Relaxed structures: ZrTiCu2

In ZrTiCu2, every Ti atom was replaced by Nb, Hf or Ta. Each began in the structure of ZrTiCu2, and the atoms and the lattice relaxed within its symmetry.

ZrHfCu2 (Pmma), held on the lattice of ZrTiCu2, relaxed in PBE (VASP):
{"group": "Pmma", "cell": {"a": 4.083, "b": 3.077, "c": 10.337}, "sites": [["Cu", "2e", 0.25, 0, 0.9296], ["Cu", "2f", 0.25, 0.5, 0.4301], ["Hf", "2e", 0.25, 0, 0.6531], ["Zr", "2f", 0.25, 0.5, 0.1565]]}
